Relaxed structures: BeZn3S3Se

Films of BeZn3S3Se with (11-20) faces were cut to different thicknesses. Each has the bulk's composition, and bare surfaces. Indices refer to the conventional cell of the ordered crystal (R3m). The in-plane lattice was held at the bulk's, and all atoms relaxed.

The (11-20) surface of BeZn3S3Se (R3m), 3.8 Å film, relaxed in PBEsol (Quantum ESPRESSO):
16
Lattice="12.4827 0.0005 0 -1.1242 6.3895 0 0 0 14.8754" pbc="T T F"
Se 9.781 2.984 6.111
S 6.304 4.727 6.318
S 0.824 1.238 6.36
S 2.766 6.168 6.729
Be 2.684 1.364 7.146
Zn 11.966 2.911 7.069
Zn 8.428 4.681 7.115
Zn 4.959 6.279 7.254
Zn 5.521 3.085 7.622
Be 2.122 4.559 7.729
Zn 8.99 1.486 7.761
Zn 11.404 6.106 7.806
S 3.328 2.973 8.146
S 0.261 4.433 8.516
S 6.866 1.532 8.557
Se 9.219 6.179 8.764

The (11-20) surface of BeZn3S3Se (R3m), 5.6 Å film, relaxed in PBEsol (Quantum ESPRESSO):
24
Lattice="12.4827 0.0005 0 -1.1242 6.3895 0 0 0 16.7507" pbc="T T F"
Se 9.72 2.764 6.166
S 0.856 1.246 6.377
S 6.14 4.419 6.351
S 2.683 6.078 6.622
Zn -0.493 2.998 6.815
Zn 8.345 4.591 6.765
Zn 4.912 6.211 6.904
Be 2.757 1.403 7.027
Zn 0.289 0.182 8.375
S 6.852 1.379 8.375
Zn 9.155 1.848 8.375
S 3.308 2.906 8.375
Zn 5.626 3.359 8.375
S 0.225 4.508 8.375
Be 2.284 4.939 8.375
Se 9.231 6.126 8.375
Be 2.757 1.403 9.724
Zn 4.912 6.211 9.846
Zn -0.493 2.998 9.935
Zn 8.345 4.591 9.986
S 2.683 6.078 10.129
S 0.856 1.246 10.374
S 6.14 4.419 10.4
Se 9.72 2.764 10.585

The (11-20) surface of BeZn3S3Se (R3m), 7.5 Å film, relaxed in PBEsol (Quantum ESPRESSO):
32
Lattice="12.4827 0.0005 0 -1.1242 6.3895 0 0 0 18.6261" pbc="T T F"
Se 9.746 2.784 6.057
S 6.123 4.413 6.297
S 0.875 1.258 6.352
S 2.674 6.061 6.727
Zn 8.321 4.529 6.791
Zn -0.507 2.96 6.889
Zn 4.899 6.149 7.025
Be 2.73 1.377 7.138
Zn 9.096 1.759 8.149
Zn 0.227 0.095 8.218
Zn 5.603 3.303 8.246
S 6.818 1.336 8.437
S 3.297 2.877 8.438
S 0.215 4.464 8.434
Be 2.276 4.873 8.393
Se 9.189 6.074 8.376
S 0.777 1.269 10.192
Be 2.838 1.679 10.233
S 6.256 4.531 10.189
S 2.735 6.071 10.188
Se 9.752 2.879 10.25
Zn 6.165 0.108 10.38
Zn -0.335 3.29 10.408
Zn 8.534 4.954 10.477
Be 2.168 4.572 11.488
Zn 5.461 2.954 11.601
Zn -1.07 6.155 11.737
Zn 8.883 1.334 11.835
S 3.236 2.867 11.899
S 6.685 1.218 12.329
S 0.313 4.453 12.274
Se 9.184 5.979 12.569

The (11-20) surface of BeZn3S3Se (R3m), 9.4 Å film, relaxed in PBEsol (Quantum ESPRESSO):
40
Lattice="12.4827 0.0005 0 -1.1242 6.3895 0 0 0 20.5015" pbc="T T F"
Se 9.743 2.743 6.037
S 6.09 4.352 6.318
S 0.888 1.251 6.387
Zn 8.302 4.486 6.718
S 2.659 6.049 6.776
Zn -0.511 2.954 6.854
Zn 4.887 6.115 6.993
Be 2.73 1.373 7.194
Zn 9.089 1.736 8.151
Zn 0.24 0.1 8.274
Zn 5.586 3.288 8.312
Se 9.196 6.06 8.257
S 6.812 1.323 8.372
S 0.219 4.466 8.388
S 3.289 2.869 8.513
Be 2.275 4.875 8.466
Zn 6.163 0.105 10.251
S 0.789 1.247 10.251
Be 2.856 1.658 10.251
Se 9.718 2.831 10.251
Zn -0.382 3.256 10.251
S 6.19 4.476 10.251
Zn 8.472 4.9 10.251
S 2.721 6.035 10.251
S 3.289 2.869 11.988
Be 2.275 4.875 12.035
S 6.812 1.323 12.13
S 0.219 4.466 12.114
Zn 0.24 0.1 12.228
Zn 5.586 3.288 12.19
Se 9.196 6.06 12.244
Zn 9.089 1.736 12.35
Be 2.73 1.373 13.307
Zn 4.887 6.115 13.509
Zn -0.511 2.954 13.648
S 2.659 6.049 13.725
Zn 8.302 4.486 13.784
S 0.888 1.251 14.115
S 6.09 4.352 14.183
Se 9.743 2.743 14.464
